Relaxed structures: Na2AgAsS4

Films of Na2AgAsS4 with (100) faces were cut to different thicknesses. Each has the bulk's composition, and bare surfaces. The in-plane lattice was held at the bulk's, and all atoms relaxed.

The (100) surface of Na2AgAsS4 (I-4), 3.5 Å film, relaxed in HSE06 (VASP):
8
Lattice="7.1114 0 0 0 7.4308 0 0 0 15.7564" pbc="T T F"
S 1.116 4.261 6.551
S 5.713 6.91 6.829
Na 0 1.884 7.878
Na 3.556 4.126 7.878
As 0 5.533 7.878
Ag 3.556 6.982 7.878
S 1.398 6.91 8.928
S 5.995 4.261 9.206

The (100) surface of Na2AgAsS4 (I-4), 3.5 Å film, relaxed in PBEsol (GPAW):
8
Lattice="7.0295 0 0 0 7.3356 0 0 0 15.7564" pbc="T T F"
S 1.106 4.19 6.518
S 5.61 6.855 6.822
Na 0 1.866 7.878
Na 3.515 4.045 7.878
As 0 5.457 7.878
Ag 3.515 6.887 7.878
S 1.419 6.855 8.934
S 5.923 4.19 9.239

The (100) surface of Na2AgAsS4 (I-4), 3.5 Å film, relaxed in r2SCAN (VASP):
8
Lattice="7.0772 0 0 0 7.3747 0 0 0 15.7564" pbc="T T F"
S 1.111 4.219 6.534
S 5.669 6.867 6.82
Na 0 1.862 7.878
Na 3.539 4.113 7.878
As 0 5.481 7.878
Ag 3.539 6.933 7.878
S 1.408 6.867 8.937
S 5.966 4.219 9.222

The (100) surface of Na2AgAsS4 (I-4), 7.0 Å film, relaxed in HSE06 (VASP):
16
Lattice="7.1114 0 0 0 7.4308 0 0 0 19.2686" pbc="T T F"
S 0.837 4.106 6.488
S 5.634 6.864 6.565
As 6.96 5.563 7.691
Na 6.805 1.835 7.84
Na 3.136 4.065 7.997
Ag 3.695 7.105 8.119
S 1.326 6.829 8.767
S 5.724 4.503 9.154
S 4.943 0.787 10.114
S 2.229 3.114 10.501
Ag 6.972 3.39 11.15
Na 0.419 0.35 11.272
Na 3.862 5.55 11.429
As 3.707 1.848 11.578
S 5.033 3.149 12.703
S 2.718 0.39 12.78

The (100) surface of Na2AgAsS4 (I-4), 7.0 Å film, relaxed in PBEsol (GPAW):
16
Lattice="7.0295 0 0 0 7.3356 0 0 0 19.2686" pbc="T T F"
S 0.813 4.032 6.471
S 5.481 6.775 6.584
As 6.871 5.495 7.702
Na 6.736 1.808 7.892
Na 3.116 4.019 7.949
Ag 3.656 7.01 8.207
S 1.341 6.777 8.8
S 5.629 4.43 9.2
S 4.915 0.762 10.069
S 2.173 3.109 10.468
Ag 6.888 3.342 11.062
Na 0.399 0.351 11.319
Na 3.808 5.476 11.377
As 3.673 1.827 11.566
S 5.063 3.107 12.685
S 2.701 0.364 12.798

The (100) surface of Na2AgAsS4 (I-4), 7.0 Å film, relaxed in r2SCAN (VASP):
16
Lattice="7.0772 0 0 0 7.3747 0 0 0 19.2686" pbc="T T F"
S 0.812 4.06 6.471
S 5.585 6.833 6.573
As 6.915 5.515 7.688
Na 6.758 1.829 7.91
Na 3.101 4.062 7.978
Ag 3.673 7.053 8.146
S 1.337 6.765 8.798
S 5.669 4.445 9.157
S 4.946 0.757 10.112
S 2.201 3.077 10.47
Ag 6.942 3.365 11.123
Na 0.438 0.375 11.29
Na 3.857 5.516 11.359
As 3.7 1.827 11.581
S 5.031 3.146 12.696
S 2.727 0.373 12.797

The (100) surface of Na2AgAsS4 (I-4), 10.5 Å film, relaxed in HSE06 (VASP):
24
Lattice="7.1114 0 0 0 7.4308 0 0 0 22.7808" pbc="T T F"
S 0.797 4.082 6.649
S 5.267 6.43 6.596
Na 3.427 4.21 7.619
As 6.846 5.533 7.787
Ag 3.518 7.156 8.211
Na 6.972 2.062 8.4
S 1.099 6.999 8.737
S 5.763 4.544 9.421
S 2.282 3.158 10.124
S 4.832 0.677 10.178
As 3.556 1.945 11.39
Ag 0 3.657 11.39
Na 3.556 5.574 11.39
Na 0 6.869 11.39
S 2.279 0.677 12.603
S 4.829 3.158 12.657
S 1.348 4.544 13.36
S 6.012 6.999 14.044
Na 0.139 2.062 14.381
Ag 3.594 7.156 14.57
As 0.265 5.533 14.993
Na 3.684 4.21 15.162
S 6.314 4.082 16.132
S 1.845 6.43 16.185

The (100) surface of Na2AgAsS4 (I-4), 10.5 Å film, relaxed in PBEsol (GPAW):
24
Lattice="7.0295 0 0 0 7.3356 0 0 0 22.7808" pbc="T T F"
S 5.142 6.365 6.62
S 0.764 3.996 6.657
Na 3.365 4.141 7.653
As 6.76 5.471 7.815
Ag 3.491 7.048 8.274
Na 6.867 2.031 8.451
S 1.141 6.934 8.788
S 5.672 4.498 9.493
S 4.799 0.657 10.15
S 2.187 3.155 10.137
As 3.515 1.937 11.39
Ag 0 3.582 11.39
Na 3.515 5.543 11.39
Na 0 6.713 11.39
S 2.231 0.657 12.631
S 4.842 3.155 12.644
S 1.358 4.498 13.288
S 5.888 6.934 13.993
Na 0.162 2.031 14.33
Ag 3.539 7.048 14.507
As 0.27 5.471 14.966
Na 3.664 4.141 15.128
S 6.266 3.996 16.124
S 1.888 6.365 16.161

The (100) surface of Na2AgAsS4 (I-4), 10.5 Å film, relaxed in r2SCAN (VASP):
24
Lattice="7.0772 0 0 0 7.3747 0 0 0 22.7808" pbc="T T F"
S 5.274 6.444 6.609
S 0.804 4.037 6.657
Na 3.43 4.192 7.635
As 6.84 5.499 7.801
Ag 3.533 7.102 8.236
Na 6.933 2.026 8.441
S 1.154 6.944 8.786
S 5.733 4.515 9.441
S 2.261 3.155 10.108
S 4.844 0.674 10.193
As 3.539 1.943 11.39
Ag 0 3.562 11.39
Na 3.539 5.548 11.39
Na 0 6.706 11.39
S 2.234 0.674 12.588
S 4.817 3.155 12.673
S 1.345 4.515 13.34
S 5.923 6.944 13.995
Na 0.145 2.026 14.34
Ag 3.544 7.102 14.544
As 0.237 5.499 14.98
Na 3.648 4.192 15.146
S 6.273 4.037 16.124
S 1.803 6.444 16.172
